Crystal record: CuInZrSe3 (P21/m)

CuInZrSe3 was derived from AgInZrTe3 (P21/m) by replacing Te by Se, then replacing Ag by Cu.

How was it computed?
The geometry is from r2SCAN (our DFT code, 500 eV cutoff) under symmetry constraints. Values from the hybrid HSE06 (our DFT code), PBEsol (our DFT code) and the machine-learned potential PET-OMat-S follow a separate relaxation.

Computing times, on virtual CPUs of a shared AMD EPYC server
Method | k-points | One run
r2SCAN (our DFT code) | 3×6×3 | 76 s on 1 CPU
PBEsol (our DFT code) | 3×6×3 | 43 s on 1 CPU
r2SCAN+rVV10 (our DFT code) | 3×6×3 | 34 s on 2 CPUs
SCAN+rVV10 (VASP) | 3×6×3 | not given
r2SCAN0 (our DFT code) | 2×4×2 | 1.7 min on 2 CPUs
HSE06 (our DFT code) | 2×4×2 | 71 s on 2 CPUs
PET-OMat-S | n/a | under 1 s on 1 CPU
One run is the wall time to compute the 12-atom cell from scratch, at fixed geometry with those k-points, plus any analysis of its bands, orbitals and charges, which differs between methods. Semilocal runs correct the energies, forces and stresses of r2SCAN0 (our DFT code) and HSE06 (our DFT code) for a coarse k-mesh, and a single run's time leaves them out.

The HSE06 k-mesh is coarse, which can put its gap about 0.05 eV off.

What does the calculation predict?
Property | r2SCAN | HSE06 | PBEsol | PET-OMat-S
Band gap (eV) | 0.35 | 0.77 | 0.00 | n/a
Formation energy (eV/atom) | −0.956 | −0.965 | −0.814 | −0.827
Volume per atom (Å³) | 24.52 | 24.72 | 23.11 | 24.89
Bulk modulus (GPa) | n/a | n/a | 39 | 32
Harmonic-mean electron mass (m_e) | 0.778 | 0.805 | n/a | n/a
Harmonic-mean hole mass (m_e) | 0.39 | 0.35 | n/a | n/a

In r2SCAN the valence edge is mainly Se p and In s; the conduction edge is mainly Zr d. r2SCAN0 typically makes a semiconductor's gap 0.7 eV too wide. The hybrid r2SCAN0 in our DFT code disagrees on the band gap, giving 1.59 eV.

What is known of its stability?
At 0 K, r2SCAN finds no imaginary vibration at the zone centre.

Where are the atoms?
data_CuInZrSe3
_symmetry_space_group_name_H-M 'P21/m'
_symmetry_Int_Tables_number 11
_cell_length_a 8.728
_cell_length_b 3.862
_cell_length_c 9.295
_cell_angle_alpha 90
_cell_angle_beta 110.12
_cell_angle_gamma 90
loop_
_atom_site_label
_atom_site_fract_x
_atom_site_fract_y
_atom_site_fract_z
Zr1 0.3122 0.25 0.3341
Cu1 0.0818 0.75 0.0988
In1 0.783 0.25 0.2498
Se1 0.1107 0.75 0.368
Se2 0.4613 0.25 0.6525
Se3 0.2215 0.25 0.0338